Relaxed structures from a DFT study of Pd on Sn's site in SnO2 (P42/mnm)

They can include metastable forms and reference structures, such as a clean host or a free molecule. Learned potentials proposed many of the starting structures, and made any amorphous part.

A periodic cell (O48PdSn23, charge +1, net moment 1 μB), relaxed in HSE06:
72
Lattice="9.5187 0 0 0 9.5187 0 0 0 9.6027" pbc="T T T"
Pd -0.001 0.002 0.001
O 8.627 0.892 1.545
O 0.894 8.626 1.544
O 3.817 0.911 1.592
Sn 2.377 2.377 1.627
Sn 7.145 2.375 1.585
O 0.912 3.817 1.592
O 5.678 3.842 1.59
O 3.843 5.677 1.589
O 8.608 5.702 1.591
Sn 2.376 7.143 1.585
Sn 7.143 7.142 1.627
O 5.703 8.608 1.592
Sn 0.001 0 3.189
Sn 4.761 0 3.202
O 6.235 1.448 3.186
O 1.457 1.458 3.202
O 3.304 3.302 3.201
O 8.073 3.285 3.186
Sn 0.001 4.76 3.202
Sn 4.76 4.759 3.205
O 1.448 6.234 3.186
O 6.217 6.216 3.201
O 3.286 8.071 3.186
O 8.063 8.062 3.202
O 3.846 0.93 4.8
O 8.602 0.918 4.8
Sn 2.382 2.381 4.8
Sn 7.144 2.376 4.8
O 0.931 3.846 4.8
O 5.687 3.833 4.8
O 3.833 5.686 4.8
O 8.589 5.673 4.8
Sn 2.377 7.143 4.8
Sn 7.138 7.138 4.8
O 0.919 8.601 4.799
O 5.675 8.589 4.8
Sn 0.001 -0.001 6.41
Sn 4.761 0 6.398
O 6.235 1.447 6.415
O 1.458 1.457 6.398
O 3.304 3.302 6.399
O 8.073 3.284 6.414
Sn 0.001 4.76 6.398
Sn 4.76 4.76 6.395
O 1.447 6.234 6.413
O 6.217 6.216 6.398
O 3.286 8.072 6.414
O 8.064 8.061 6.398
O 3.818 0.911 8.008
Sn 2.379 2.377 7.973
Sn 7.145 2.375 8.015
O 0.913 3.817 8.008
O 5.679 3.842 8.009
O 3.842 5.677 8.01
O 8.608 5.702 8.008
Sn 2.375 7.144 8.014
Sn 7.142 7.141 7.972
O 5.703 8.607 8.008
O 8.628 0.891 8.055
O 0.893 8.627 8.057
Sn 4.76 0 9.601
O 1.358 1.357 9.6
O 6.207 1.463 9.601
O 3.258 3.256 9.601
O 8.058 3.312 9.601
Sn 0.001 4.759 9.601
Sn 4.761 4.759 9.6
O 1.463 6.207 9.601
O 6.263 6.263 9.601
O 3.313 8.056 9.601
O 8.163 8.161 9.6

A periodic cell (O48PdSn23), relaxed in HSE06:
72
Lattice="9.5187 0 0 0 9.5187 0 0 0 9.6027" pbc="T T T"
Sn 4.761 0 -0.001
Pd 9.517 -0.001 0
O 3.834 0.918 1.598
O 8.62 0.896 1.554
Sn 2.359 2.358 1.597
Sn 7.151 2.368 1.585
O 0.92 3.836 1.598
O 5.685 3.836 1.593
O 3.836 5.683 1.593
O 8.6 5.684 1.598
Sn 2.37 7.15 1.586
Sn 7.162 7.161 1.596
O 0.901 8.623 1.553
O 5.686 8.6 1.599
Sn 4.76 0 3.195
O 6.236 1.447 3.192
O 1.456 1.458 3.208
O 3.3 3.299 3.192
O 8.074 3.282 3.192
Sn 0.001 4.76 3.196
Sn 4.76 4.759 3.193
O 1.446 6.237 3.192
O 6.22 6.22 3.192
O 3.284 8.072 3.192
O 8.063 8.061 3.208
Sn 0.001 9.518 3.184
O 3.851 0.93 4.799
O 8.601 0.918 4.8
Sn 2.388 2.387 4.8
Sn 7.144 2.375 4.8
O 5.684 3.837 4.8
O 0.931 3.851 4.8
O 3.837 5.682 4.8
O 8.589 5.667 4.8
Sn 2.376 7.144 4.8
Sn 7.134 7.133 4.801
O 0.92 8.601 4.799
O 5.67 8.589 4.8
Sn 0.001 -0.001 6.415
Sn 4.761 0 6.404
O 6.237 1.446 6.408
O 1.457 1.457 6.392
O 3.301 3.299 6.408
O 8.075 3.282 6.408
Sn 0.001 4.76 6.405
Sn 4.76 4.76 6.407
O 1.446 6.236 6.407
O 6.219 6.22 6.408
O 3.285 8.073 6.408
O 8.064 8.061 6.392
O 3.835 0.918 8.001
O 8.621 0.896 8.046
Sn 2.36 2.359 8.003
Sn 7.151 2.369 8.015
O 0.921 3.834 8.001
O 5.685 3.836 8.006
O 3.835 5.684 8.007
O 8.6 5.684 8.001
Sn 2.369 7.15 8.013
Sn 7.162 7.16 8.002
O 0.9 8.624 8.048
O 5.686 8.601 8.002
O 1.418 1.42 9.601
O 6.207 1.463 9.601
O 3.282 3.28 9.601
O 8.058 3.311 9.601
Sn 0.001 4.76 9.6
Sn 4.76 4.759 9.6
O 1.463 6.209 9.601
O 6.238 6.239 9.601
O 3.313 8.055 9.6
O 8.102 8.097 9.6

A periodic cell (O48PdSn23, charge -1, net moment 1 μB), relaxed in HSE06:
72
Lattice="9.5187 0 0 0 9.5187 0 0 0 9.6027" pbc="T T T"
O 6.204 1.468 0.009
O 8.052 3.316 0.009
O 3.835 0.92 1.598
Sn 2.357 2.362 1.592
Sn 7.143 2.377 1.618
O 0.915 3.838 1.604
O 5.681 3.839 1.599
O 3.83 5.69 1.593
O 8.6 5.684 1.597
Sn 2.355 7.165 1.577
Sn 7.158 7.162 1.592
O 0.898 8.622 1.584
O 5.682 8.605 1.604
O 8.552 0.968 1.707
Sn 4.755 0.006 3.199
Sn 9.505 0.015 3.188
O 1.472 1.459 3.212
O 6.182 1.484 3.227
O 3.302 3.3 3.191
O 8.036 3.338 3.227
Sn 4.757 4.762 3.191
Sn 9.514 4.765 3.199
O 1.453 6.223 3.185
O 6.219 6.218 3.191
O 8.061 8.047 3.212
O 3.297 8.067 3.185
O 3.841 0.922 4.806
O 8.597 0.922 4.818
Sn 2.388 2.388 4.8
Sn 7.142 2.378 4.816
O 0.923 3.84 4.793
O 5.679 3.841 4.806
O 3.842 5.678 4.793
O 8.598 5.679 4.806
Sn 2.379 7.141 4.784
Sn 7.132 7.131 4.8
O 0.923 8.596 4.782
O 5.68 8.597 4.793
O 1.459 1.472 6.388
O 6.224 1.452 6.414
O 3.302 3.301 6.409
O 8.068 3.296 6.414
Sn 0.007 4.754 6.401
Sn 4.763 4.756 6.409
O 1.485 6.181 6.373
O 6.218 6.218 6.409
O 3.339 8.035 6.373
O 8.048 8.06 6.388
Sn 0.016 9.504 6.412
Sn 4.766 9.513 6.401
O 0.969 8.551 7.893
O 3.839 0.914 7.996
O 8.622 0.897 8.016
Sn 2.363 2.357 8.008
Sn 7.166 2.354 8.022
O 0.921 3.835 8.002
O 5.691 3.829 8.007
O 3.84 5.68 8.001
O 8.606 5.681 7.996
Sn 2.378 7.142 7.981
Sn 7.163 7.157 8.008
O 5.685 8.599 8.002
Pd 0.001 0 9.601
Sn 4.76 0 9.601
O 1.451 1.45 9.601
O 3.297 3.296 9.601
Sn 0.001 4.759 9.601
Sn 4.76 4.759 9.601
O 1.469 6.203 9.591
O 6.224 6.223 9.601
O 3.317 8.051 9.591
O 8.069 8.068 9.601

A periodic cell (O48PdSn23, charge -2, net moment 2 μB), relaxed in HSE06:
72
Lattice="9.5187 0 0 0 9.5187 0 0 0 9.6027" pbc="T T T"
O 3.849 0.922 1.606
Sn 2.374 2.373 1.587
Sn 7.156 2.364 1.605
O 0.923 3.849 1.606
O 5.688 3.832 1.608
O 3.832 5.687 1.607
O 8.598 5.67 1.606
Sn 7.146 7.145 1.587
Sn 2.365 7.155 1.606
O 5.671 8.597 1.606
O 8.556 0.964 1.717
O 0.965 8.555 1.719
Sn 0.001 0.001 3.18
Sn 4.76 0 3.202
O 1.474 1.475 3.21
O 6.176 1.486 3.219
O 3.305 3.304 3.196
O 8.033 3.344 3.219
Sn 0.001 4.759 3.202
Sn 4.76 4.76 3.196
O 1.488 6.173 3.22
O 6.215 6.215 3.196
O 3.346 8.032 3.22
O 8.045 8.045 3.21
O 3.828 0.912 4.799
O 8.598 0.922 4.8
Sn 2.382 2.382 4.8
Sn 7.145 2.375 4.8
O 0.913 3.827 4.8
O 5.678 3.842 4.799
O 3.843 5.676 4.801
O 8.608 5.692 4.799
Sn 2.376 7.144 4.8
Sn 7.138 7.137 4.8
O 0.923 8.597 4.8
O 5.693 8.607 4.8
Sn 0.001 0 6.42
Sn 4.76 0 6.398
O 1.476 1.474 6.389
O 6.174 1.487 6.38
O 3.305 3.304 6.403
O 8.033 3.345 6.38
Sn 0.001 4.759 6.398
Sn 4.761 4.759 6.403
O 1.487 6.175 6.38
O 6.216 6.215 6.403
O 3.345 8.033 6.38
O 8.046 8.044 6.389
O 8.555 0.964 7.88
O 0.964 8.555 7.883
O 3.85 0.922 7.993
Sn 2.374 2.373 8.013
Sn 7.156 2.364 7.994
O 0.923 3.848 7.993
O 5.688 3.832 7.992
O 3.833 5.687 7.992
O 8.598 5.67 7.993
Sn 7.146 7.145 8.013
Sn 2.364 7.155 7.994
O 5.671 8.597 7.993
Pd 0.001 0 9.601
Sn 4.76 0 9.601
O 1.524 1.524 9.601
O 6.198 1.472 9.601
O 3.332 3.331 9.601
O 8.047 3.322 9.601
Sn 0.001 4.759 9.601
Sn 4.76 4.759 9.601
O 1.473 6.197 9.601
O 6.189 6.188 9.601
O 3.323 8.046 9.601
O 7.996 7.995 9.601

A periodic cell (O48PdSn23, charge +2), relaxed in HSE06:
72
Lattice="9.5187 0 0 0 9.5187 0 0 0 9.6027" pbc="T T T"
O 3.209 3.194 0.007
O 1.435 6.255 0.033
O 1.53 0.666 0.616
O 1.164 9.034 1.374
O 8.534 0.833 1.542
O 3.885 0.963 1.625
Sn 7.128 2.368 1.585
O 0.928 3.787 1.574
O 5.669 3.815 1.588
O 3.865 5.593 1.579
O 8.593 5.679 1.581
Sn 2.515 7.056 1.572
Sn 7.123 7.138 1.575
O 5.667 8.587 1.599
Sn 2.446 2.414 1.711
O 1.417 6.293 3.125
O 8.131 8.065 3.14
Sn 4.78 0.003 3.207
Sn 9.425 0.125 3.246
O 1.424 1.496 3.232
O 6.243 1.452 3.209
O 8.084 3.264 3.183
Sn 4.807 4.763 3.212
Sn 9.511 4.757 3.181
O 6.235 6.237 3.18
O 3.276 8.082 3.158
O 3.329 3.324 3.254
O 3.819 0.914 4.797
Sn 2.366 2.378 4.806
Sn 7.115 2.409 4.813
O 0.934 3.864 4.791
O 5.707 3.884 4.807
O 3.833 5.727 4.764
O 8.594 5.677 4.778
Sn 2.347 7.166 4.777
Sn 7.169 7.159 4.768
O 5.684 8.591 4.792
O 0.905 8.653 4.766
O 8.57 0.96 4.858
O 3.344 3.354 6.318
O 1.463 1.485 6.436
O 6.189 1.469 6.405
O 8.066 3.29 6.42
Sn 4.762 4.834 6.377
Sn 9.507 4.76 6.39
O 1.433 6.239 6.394
O 6.219 6.238 6.37
O 3.248 8.08 6.404
O 8.066 8.059 6.372
Sn -0.001 9.515 6.418
Sn 4.743 9.513 6.393
Sn 2.498 2.491 7.875
O 3.772 0.92 8.017
O 8.561 0.87 8.031
Sn 7.119 2.376 8.002
O 0.937 3.794 8.021
O 5.636 3.822 7.978
O 3.789 5.639 8.016
O 8.607 5.675 7.992
Sn 2.349 7.146 8.005
Sn 7.122 7.139 7.953
O 5.647 8.602 7.982
O 0.825 8.594 8.052
O 7.967 8.085 9.542
Sn 4.768 0.004 9.601
O 6.186 1.476 9.591
O 8.059 3.287 9.593
Sn 4.798 4.736 9.578
Sn 9.505 4.757 9.596
O 6.224 6.215 9.572
O 3.34 8.027 9.591
Pd 9.354 9.435 9.557

A periodic cell (O48PdSn23, charge +2, net moment 2 μB), relaxed in HSE06:
72
Lattice="9.5187 0 0 0 9.5187 0 0 0 9.6027" pbc="T T T"
O 6.211 1.461 0.02
O 8.072 3.273 0.021
O 1.466 6.198 0.002
O 3.292 8.064 0.002
O 8.603 0.865 1.478
O 3.807 0.922 1.582
Sn 7.029 2.48 1.591
O 0.916 3.786 1.581
O 5.622 3.891 1.591
O 3.826 5.691 1.598
O 8.601 5.672 1.597
Sn 2.371 7.137 1.593
Sn 7.152 7.139 1.608
O 0.874 8.605 1.554
O 5.695 8.607 1.594
Sn 2.451 2.443 1.651
O 6.24 1.439 3.166
O 1.445 1.462 3.164
O 3.318 3.328 3.235
O 8.082 3.252 3.162
Sn 0.001 4.749 3.199
Sn 4.76 4.813 3.219
O 1.442 6.229 3.198
O 6.233 6.239 3.195
O 3.259 8.082 3.193
O 8.074 8.103 3.18
Sn 4.752 9.503 3.197
Sn 0.088 9.45 3.256
O 3.838 0.927 4.79
O 8.631 0.909 4.788
Sn 2.373 2.373 4.798
Sn 7.151 2.361 4.796
O 0.92 3.829 4.798
O 5.715 3.846 4.781
O 3.86 5.703 4.816
O 8.588 5.668 4.79
Sn 2.392 7.119 4.816
Sn 7.147 7.148 4.796
O 5.675 8.594 4.797
O 0.951 8.585 4.854
Sn 0.001 0.014 6.429
O 6.229 1.443 6.407
O 1.472 1.462 6.412
O 3.333 3.324 6.359
O 8.08 3.258 6.414
Sn 9.509 4.749 6.399
Sn 4.807 4.764 6.394
O 1.445 6.217 6.421
O 6.235 6.226 6.397
O 3.271 8.077 6.425
O 8.078 8.067 6.388
Sn 4.751 9.513 6.399
Sn 2.444 2.439 7.933
O 3.811 0.925 8.019
Sn 7.133 2.372 8.014
O 0.913 3.787 8.018
O 5.677 3.839 8.025
O 3.837 5.677 7.988
O 8.597 5.668 8.004
Sn 2.374 7.133 8.017
Sn 7.156 7.151 7.972
O 5.693 8.61 8.001
O 8.6 0.869 8.062
O 0.87 8.608 8.071
O 1.366 1.345 9.593
O 3.269 3.28 9.595
Sn 0 4.76 9.599
Sn 4.744 4.815 9.587
O 6.25 6.26 9.593
O 8.117 8.092 9.593
Sn 4.762 9.503 9.598
Pd 9.491 9.462 9.582

A periodic cell (O48PdSn23, charge +2), relaxed in DD-RSH-CAM:
72
Lattice="9.5187 0 0 0 9.5187 0 0 0 9.6027" pbc="T T T"
O 3.198 3.182 0.007
O 1.451 6.247 0.033
O 1.493 0.668 0.634
O 1.137 9.033 1.374
O 8.528 0.829 1.545
O 3.88 0.953 1.624
Sn 7.127 2.368 1.586
O 0.927 3.788 1.575
O 5.669 3.818 1.585
O 3.88 5.599 1.577
O 8.602 5.681 1.58
Sn 2.523 7.051 1.573
Sn 7.123 7.14 1.576
O 5.667 8.592 1.596
Sn 2.442 2.405 1.713
O 1.434 6.283 3.127
O 8.119 8.071 3.142
Sn 4.782 0.004 3.206
Sn 9.422 0.125 3.248
O 1.426 1.495 3.236
O 6.24 1.459 3.21
O 3.326 3.318 3.25
O 8.078 3.268 3.183
Sn 4.808 4.76 3.211
Sn 9.512 4.756 3.181
O 6.24 6.237 3.179
O 3.281 8.074 3.159
O 3.823 0.913 4.796
Sn 2.367 2.38 4.804
Sn 7.116 2.41 4.814
O 0.928 3.862 4.791
O 5.704 3.884 4.806
O 3.841 5.723 4.765
O 8.6 5.679 4.777
Sn 2.35 7.165 4.778
Sn 7.168 7.158 4.768
O 5.682 8.594 4.791
O 0.899 8.652 4.768
O 8.572 0.96 4.858
O 3.345 3.356 6.315
O 1.47 1.488 6.435
O 6.195 1.471 6.405
O 8.061 3.292 6.42
Sn 4.767 4.833 6.376
Sn 9.508 4.762 6.389
O 1.438 6.241 6.394
O 6.223 6.239 6.37
O 3.247 8.077 6.405
O 8.06 8.059 6.371
Sn 4.745 9.514 6.391
Sn 9.516 9.514 6.42
Sn 2.503 2.497 7.867
O 3.784 0.928 8.012
O 8.56 0.862 8.037
Sn 7.117 2.376 8.002
O 0.941 3.803 8.016
O 5.636 3.826 7.98
O 3.8 5.642 8.016
O 8.611 5.673 7.992
Sn 2.35 7.145 8.005
Sn 7.123 7.14 7.952
O 5.644 8.604 7.981
O 0.813 8.595 8.058
O 7.968 8.079 9.538
Sn 4.767 0.006 9.599
O 6.188 1.478 9.591
O 8.057 3.285 9.593
Sn 4.806 4.742 9.577
Sn 9.508 4.755 9.595
O 6.23 6.219 9.572
O 3.33 8.034 9.593
Pd 9.344 9.43 9.559

A periodic cell (O48PdSn23, charge +1, net moment 1 μB), relaxed in DD-RSH-CAM:
72
Lattice="9.5187 0 0 0 9.5187 0 0 0 9.6027" pbc="T T T"
O 8.6 0.866 1.546
O 0.867 8.599 1.547
O 3.801 0.92 1.581
Sn 7.137 2.364 1.589
O 0.922 3.802 1.582
O 5.674 3.841 1.591
O 3.841 5.672 1.591
O 8.607 5.674 1.601
Sn 2.365 7.136 1.588
Sn 7.161 7.16 1.607
O 5.675 8.606 1.601
Sn 2.448 2.447 1.675
Sn 0.005 0.004 3.186
O 1.474 1.474 3.188
O 6.22 1.452 3.191
O 3.329 3.328 3.239
O 8.073 3.271 3.185
Sn 4.788 4.787 3.204
Sn 9.515 4.752 3.2
O 1.453 6.219 3.191
O 6.237 6.236 3.194
O 3.272 8.072 3.185
O 8.066 8.066 3.203
Sn 4.752 9.514 3.2
O 3.836 0.921 4.8
O 8.613 0.926 4.8
Sn 2.377 2.376 4.8
Sn 7.138 2.373 4.8
O 0.923 3.836 4.8
O 5.71 3.863 4.8
O 3.863 5.708 4.8
O 8.593 5.666 4.8
Sn 2.374 7.137 4.8
Sn 7.152 7.151 4.8
O 0.927 8.612 4.8
O 5.668 8.593 4.8
Sn 0.004 0.004 6.413
O 1.474 1.473 6.411
O 6.22 1.452 6.409
O 3.329 3.328 6.361
O 8.073 3.271 6.415
Sn 4.788 4.787 6.395
Sn 9.515 4.751 6.399
O 1.453 6.219 6.409
O 6.237 6.236 6.406
O 3.272 8.071 6.415
O 8.067 8.065 6.397
Sn 4.752 9.514 6.399
Sn 2.448 2.447 7.925
O 3.802 0.92 8.018
Sn 7.137 2.364 8.011
O 0.922 3.801 8.018
O 5.673 3.841 8.009
O 3.841 5.672 8.009
O 8.607 5.674 7.998
Sn 2.365 7.136 8.011
Sn 7.161 7.16 7.993
O 5.676 8.606 7.998
O 8.599 0.866 8.053
O 0.868 8.599 8.053
O 1.36 1.359 9.601
O 6.197 1.467 9.601
O 3.268 3.266 9.601
O 8.064 3.288 9.601
Sn 4.783 4.782 9.601
Sn 9.509 4.764 9.601
O 1.468 6.196 9.601
O 6.257 6.257 9.601
O 3.29 8.062 9.601
O 8.096 8.095 9.601
Sn 4.765 9.508 9.601
Pd 9.465 9.464 9.601

A periodic cell (O48PdSn23), relaxed in DD-RSH-CAM:
72
Lattice="9.5187 0 0 0 9.5187 0 0 0 9.6027" pbc="T T T"
Sn 4.761 0 -0.001
Pd 9.517 -0.001 0
O 3.835 0.915 1.598
O 8.624 0.894 1.551
Sn 2.36 2.359 1.597
Sn 7.15 2.369 1.585
O 0.917 3.836 1.598
O 5.682 3.839 1.593
O 3.839 5.68 1.593
O 8.604 5.683 1.598
Sn 2.371 7.15 1.586
Sn 7.162 7.161 1.596
O 0.898 8.626 1.55
O 5.685 8.604 1.599
Sn 4.76 0 3.195
O 6.237 1.45 3.192
O 1.458 1.46 3.206
O 3.298 3.296 3.193
O 8.071 3.281 3.192
Sn 0.001 4.76 3.195
Sn 4.76 4.759 3.193
O 1.45 6.238 3.192
O 6.223 6.223 3.193
O 3.283 8.069 3.192
O 8.061 8.06 3.206
Sn 0.001 9.518 3.183
O 3.852 0.926 4.799
O 8.604 0.915 4.8
Sn 2.386 2.385 4.8
Sn 7.144 2.375 4.8
O 5.682 3.839 4.8
O 0.927 3.852 4.8
O 3.839 5.68 4.8
O 8.593 5.666 4.8
Sn 2.376 7.144 4.8
Sn 7.136 7.135 4.801
O 0.917 8.604 4.799
O 5.669 8.593 4.8
Sn 0.001 -0.001 6.416
Sn 4.761 0 6.404
O 6.238 1.45 6.408
O 1.459 1.458 6.395
O 3.298 3.296 6.406
O 8.071 3.28 6.408
Sn 0.001 4.76 6.405
Sn 4.76 4.76 6.408
O 1.449 6.237 6.407
O 6.222 6.222 6.406
O 3.284 8.069 6.408
O 8.062 8.06 6.394
O 3.836 0.914 8.002
O 8.625 0.893 8.049
Sn 2.361 2.359 8.003
Sn 7.151 2.369 8.015
O 0.917 3.835 8.002
O 5.683 3.838 8.006
O 3.838 5.681 8.007
O 8.603 5.683 8.001
Sn 2.37 7.15 8.013
Sn 7.161 7.16 8.002
O 5.685 8.604 8.002
O 0.897 8.627 8.051
O 1.417 1.419 9.6
O 6.211 1.465 9.601
O 3.279 3.277 9.601
O 8.057 3.307 9.601
Sn 0.001 4.76 9.6
Sn 4.76 4.759 9.6
O 1.465 6.212 9.601
O 6.242 6.242 9.601
O 3.309 8.054 9.6
O 8.102 8.098 9.6

A periodic cell (O48PdSn23, charge -1, net moment 1 μB), relaxed in DD-RSH-CAM:
72
Lattice="9.5187 0 0 0 9.5187 0 0 0 9.6027" pbc="T T T"
O 6.208 1.468 0.009
O 8.052 3.311 0.009
O 3.838 0.917 1.598
Sn 2.36 2.364 1.591
Sn 7.143 2.376 1.62
O 0.913 3.84 1.603
O 5.678 3.841 1.6
O 3.832 5.687 1.593
O 8.603 5.682 1.598
Sn 2.354 7.165 1.577
Sn 7.156 7.16 1.592
O 0.895 8.625 1.582
O 5.68 8.607 1.603
O 8.55 0.97 1.715
Sn 4.755 0.006 3.199
Sn 9.504 0.016 3.187
O 1.474 1.462 3.21
O 6.185 1.485 3.228
O 3.3 3.298 3.194
O 8.035 3.335 3.228
Sn 4.757 4.762 3.191
Sn 9.514 4.764 3.199
O 1.455 6.226 3.185
O 6.221 6.22 3.194
O 8.057 8.045 3.21
O 3.294 8.065 3.185
O 3.843 0.919 4.806
O 8.599 0.92 4.82
Sn 2.386 2.386 4.8
Sn 7.142 2.378 4.817
O 0.92 3.842 4.794
O 5.676 3.843 4.807
O 3.844 5.675 4.793
O 8.6 5.677 4.806
Sn 2.379 7.141 4.784
Sn 7.134 7.133 4.8
O 0.921 8.598 4.78
O 5.678 8.6 4.794
O 1.463 1.473 6.39
O 6.226 1.454 6.415
O 3.3 3.299 6.406
O 8.066 3.293 6.414
Sn 0.007 4.754 6.401
Sn 4.763 4.756 6.408
O 1.485 6.184 6.371
O 6.22 6.22 6.406
O 3.336 8.034 6.371
O 8.046 8.056 6.39
Sn 0.017 9.503 6.412
Sn 4.765 9.513 6.401
O 0.971 8.549 7.885
O 3.841 0.912 7.996
O 8.626 0.894 8.017
Sn 2.365 2.358 8.008
Sn 7.166 2.354 8.022
O 0.918 3.837 8.002
O 5.688 3.832 8.007
O 3.842 5.677 8
O 8.608 5.679 7.996
Sn 2.377 7.142 7.979
Sn 7.161 7.155 8.008
O 5.683 8.602 8.002
Pd 0.001 0 9.601
Sn 4.76 0 9.601
O 1.457 1.456 9.601
O 3.296 3.295 9.601
Sn 0.001 4.759 9.601
Sn 4.76 4.759 9.601
O 1.469 6.208 9.591
O 6.225 6.224 9.601
O 3.312 8.051 9.591
O 8.064 8.063 9.601

A periodic cell (O48PdSn23, charge -2, net moment 2 μB), relaxed in DD-RSH-CAM:
72
Lattice="9.5187 0 0 0 9.5187 0 0 0 9.6027" pbc="T T T"
O 3.854 0.921 1.607
Sn 2.379 2.378 1.586
Sn 7.156 2.363 1.607
O 5.685 3.835 1.61
O 0.922 3.853 1.607
O 3.835 5.685 1.609
O 8.598 5.666 1.607
Sn 7.142 7.141 1.586
Sn 2.364 7.155 1.608
O 5.667 8.598 1.607
O 8.553 0.967 1.732
O 0.968 8.552 1.733
Sn 0.001 0 3.181
Sn 4.76 0 3.202
O 1.48 1.48 3.209
O 6.179 1.486 3.221
O 3.304 3.303 3.198
O 8.033 3.34 3.221
Sn 0.001 4.759 3.202
Sn 4.76 4.76 3.198
O 1.487 6.178 3.22
O 6.216 6.216 3.198
O 3.342 8.033 3.22
O 8.04 8.04 3.209
O 3.832 0.912 4.799
O 8.6 0.919 4.799
Sn 2.382 2.381 4.8
Sn 7.145 2.375 4.801
O 0.913 3.831 4.8
O 5.676 3.844 4.799
O 3.845 5.675 4.801
O 8.608 5.688 4.799
Sn 2.376 7.144 4.799
Sn 7.139 7.138 4.8
O 0.92 8.599 4.8
O 5.689 8.607 4.8
Sn 0.001 0 6.418
Sn 4.76 0 6.397
O 1.481 1.479 6.391
O 6.178 1.486 6.379
O 3.304 3.303 6.402
O 8.033 3.341 6.379
Sn 0.001 4.759 6.397
Sn 4.761 4.759 6.402
O 1.487 6.179 6.379
O 6.217 6.216 6.402
O 3.341 8.032 6.379
O 8.041 8.039 6.391
O 8.553 0.967 7.867
O 0.968 8.552 7.867
O 3.854 0.921 7.993
Sn 2.379 2.378 8.014
Sn 7.156 2.363 7.992
O 5.686 3.834 7.991
O 0.922 3.853 7.993
O 3.835 5.684 7.99
O 8.598 5.666 7.992
Sn 7.142 7.141 8.014
Sn 2.364 7.155 7.993
O 5.667 8.597 7.993
Pd 0.001 0 9.601
Sn 4.76 0 9.601
O 1.539 1.539 9.601
O 6.203 1.471 9.601
O 3.336 3.335 9.601
O 8.048 3.316 9.601
Sn 0.001 4.759 9.601
Sn 4.76 4.759 9.601
O 1.472 6.203 9.601
O 6.185 6.184 9.601
O 3.317 8.047 9.601
O 7.981 7.98 9.601

A periodic cell (O48PdSn23, charge +2, net moment 2 μB), relaxed in DD-RSH-CAM:
72
Lattice="9.5187 0 0 0 9.5187 0 0 0 9.6027" pbc="T T T"
Sn 4.756 0.014 0
Pd 0.045 0.085 0.035
O 1.42 1.437 0.007
O 3.271 3.257 0.004
Sn 4.775 4.701 0.014
Sn 0.003 4.754 0
O 6.256 6.241 0.003
O 8.155 8.174 0.01
O 8.66 0.918 1.531
O 0.915 8.66 1.54
O 3.836 0.905 1.599
Sn 2.365 2.366 1.623
Sn 7.141 2.394 1.582
O 5.678 3.845 1.608
O 0.921 3.855 1.597
O 3.845 5.676 1.576
O 8.603 5.727 1.579
Sn 2.388 7.148 1.583
O 5.708 8.589 1.581
Sn 7.063 7.066 1.68
Sn 4.767 0.005 3.199
O 6.248 1.446 3.171
O 1.448 1.451 3.209
O 3.281 3.287 3.201
O 8.067 3.303 3.178
Sn 4.709 4.749 3.205
Sn 0.009 4.768 3.199
O 6.185 6.191 3.247
O 1.443 6.262 3.184
O 3.289 8.07 3.192
O 8.046 8.051 3.186
Sn 0.007 9.502 3.178
O 8.568 0.932 4.743
O 3.845 0.917 4.803
Sn 2.369 2.365 4.802
Sn 7.127 2.399 4.781
O 0.927 3.849 4.805
O 5.656 3.812 4.782
O 3.806 5.663 4.814
O 8.606 5.69 4.802
Sn 7.148 7.145 4.801
Sn 2.371 7.154 4.804
O 0.887 8.609 4.816
O 5.684 8.596 4.806
Sn 9.426 0.079 6.338
Sn 4.77 0.012 6.401
O 1.443 1.423 6.42
O 6.261 1.44 6.406
O 3.286 3.272 6.403
O 8.073 3.288 6.399
Sn 4.76 4.698 6.376
Sn 0.002 4.765 6.399
O 6.202 6.186 6.356
O 1.45 6.257 6.437
O 3.29 8.064 6.43
O 8.07 8.058 6.435
Sn 7.057 7.062 7.931
O 3.829 0.907 8.002
O 8.653 0.913 8.05
Sn 2.369 2.379 7.993
Sn 7.154 2.38 8.007
O 5.694 3.828 8.002
O 0.918 3.851 8
O 3.906 5.618 8.007
O 8.603 5.73 8.018
Sn 2.506 7.027 8.006
O 5.712 8.592 8.018
O 0.937 8.658 8.105
O 6.235 1.452 9.598
O 8.052 3.319 9.598
O 1.451 6.248 9.575
O 3.312 8.049 9.578

A periodic cell (O48PdSn23, charge +2, net moment 2 μB), relaxed in HSE06:
72
Lattice="9.5187 0 0 0 9.5187 0 0 0 9.6027" pbc="T T T"
Sn 4.756 0.017 0
Pd 0.035 0.053 0.016
O 1.408 1.427 0.007
O 3.271 3.258 0.006
Sn 4.773 4.705 0.011
Sn 0.005 4.755 0
O 6.253 6.239 0.003
O 8.157 8.175 0.006
O 8.658 0.911 1.522
O 0.923 8.65 1.541
O 3.832 0.908 1.6
Sn 2.363 2.363 1.623
Sn 7.143 2.39 1.582
O 5.682 3.844 1.609
O 0.925 3.85 1.597
O 3.844 5.68 1.575
O 8.608 5.73 1.579
Sn 2.389 7.147 1.585
O 5.713 8.593 1.578
Sn 7.073 7.074 1.671
Sn 4.77 0.003 3.2
O 1.443 1.448 3.21
O 6.251 1.44 3.171
O 3.284 3.289 3.201
O 8.075 3.301 3.175
Sn 0.012 4.768 3.2
Sn 4.712 4.753 3.205
O 6.187 6.192 3.243
O 1.441 6.26 3.185
O 3.293 8.073 3.192
O 8.051 8.056 3.186
Sn 0.008 9.498 3.178
O 8.57 0.93 4.746
O 3.846 0.922 4.802
Sn 2.37 2.365 4.803
Sn 7.131 2.397 4.781
O 0.932 3.848 4.807
O 5.659 3.811 4.783
O 3.804 5.667 4.816
O 8.603 5.69 4.801
Sn 7.149 7.145 4.8
Sn 2.372 7.155 4.804
O 0.893 8.603 4.815
O 5.685 8.592 4.808
Sn 9.435 0.065 6.345
Sn 4.769 0.013 6.401
O 1.447 1.415 6.421
O 6.262 1.437 6.405
O 3.287 3.276 6.404
O 8.077 3.289 6.4
Sn 4.758 4.705 6.38
Sn 0.001 4.767 6.4
O 6.2 6.187 6.359
O 1.439 6.263 6.436
O 3.284 8.077 6.432
O 8.074 8.056 6.434
Sn 7.065 7.069 7.939
O 3.827 0.911 8.003
O 8.649 0.914 8.043
Sn 2.367 2.377 7.994
Sn 7.153 2.38 8.006
O 0.921 3.848 8
O 5.695 3.828 8.002
O 3.896 5.629 8.008
O 8.603 5.73 8.019
Sn 2.486 7.045 8.008
O 5.715 8.595 8.019
O 0.917 8.651 8.113
O 6.232 1.452 9.598
O 8.055 3.321 9.598
O 1.445 6.249 9.579
O 3.31 8.058 9.58
